CaZnSiGeN4 (I-4)

This crystal was derived from CaZnSi2N4 (I-4) by replacing 50% of the Si by Ge in an ordered pattern.

How was it computed?
Structure relaxed by PBEsol in the program VASP. Relaxed separately: the hybrid HSE06 (VASP) and the machine-learned potential MACE-MPA-0.

Computing times, on virtual CPUs of a shared Intel Xeon server
Method | k-points | One run
PBEsol (VASP) | 7×7×7 | not given
r2SCAN (GPAW) | 7×7×7 | 5.9 min on 8 CPUs
PBE0 (VASP) | 3×3×3 | not given
HSE06 (VASP) | 3×3×3 | not given
RPA@r2SCAN (VASP) | n/a | not given
MACE-MPA-0 | n/a | under 1 s on 1 CPU
One run is the wall time to compute the 8-atom cell from scratch, at fixed geometry with those k-points, plus any analysis of its bands, orbitals and charges, which differs between methods. Semilocal runs correct the energies, forces and stresses of PBE0 (VASP) and HSE06 (VASP) for a coarse k-mesh, and a single run's time leaves them out. The RPA's time for a cell covers about twenty starts of its program, on the primitive cell and several k-meshes, which count as one run.

The HSE06 k-mesh is coarse, which can put its gap about 0.05 eV off.

Where are the atoms?
The crystal is tetragonal (I-4). Its primitive cell in POSCAR format:
CaZnSiGeN4
1.0
-2.4269 2.4269 4.0235
2.4269 -2.4269 4.0235
2.4269 2.4269 -4.0235
N Ge Si Ca Zn
4 1 1 1 1
Direct
0.4587 0.8827 0.0611
0.1173 0.1784 0.576
0.8216 0.3976 0.9389
0.6024 0.5413 0.424
0.5 0.5 0
0.75 0.25 0.5
0 0 0
0.25 0.75 0.5

What does the calculation predict?
Property | Method and value
Band gap (eV) | PBEsol gives 2.31, HSE06 gives 3.63
Formation energy (eV/atom) | PBEsol gives −0.775, HSE06 gives −0.723, MACE-MPA-0 gives −0.690
Volume per atom (Å³) | PBEsol gives 11.85, HSE06 gives 11.89, MACE-MPA-0 gives 12.19
Mean static permittivity | PBEsol gives 11.8
Bulk modulus (GPa) | PBEsol gives 152, MACE-MPA-0 gives 151
Harmonic-mean electron mass (m_e) | PBEsol gives 0.269, HSE06 gives 0.288

In PBEsol the gap is indirect; the valence edge is mainly N p; the conduction edge is mainly N s and Zn s. Local-orbital LDA in the program SIESTA disagrees on the formation energy, giving −1.166 eV/atom.

What is known of its stability?
At 0 K, PBEsol finds no imaginary vibration at the zone centre. Its PBEsol energy of mixing from CaZnSi2N4 and CaZnGe2N4 in the I-4 structure is +14 meV/atom. The RPA's numerical error is about 5 meV per atom in a crystal with a clear gap and 15 in one without, or at times three times that, so it doesn't resolve smaller differences. In RPA@r2SCAN (VASP), at the PBEsol geometry and so with some strain energy, this crystal's formation energy from the elements is −0.733 eV/atom, and its energy of mixing from CaZnSi2N4 and CaZnGe2N4 in the I-4 structure is 16.1 meV/atom.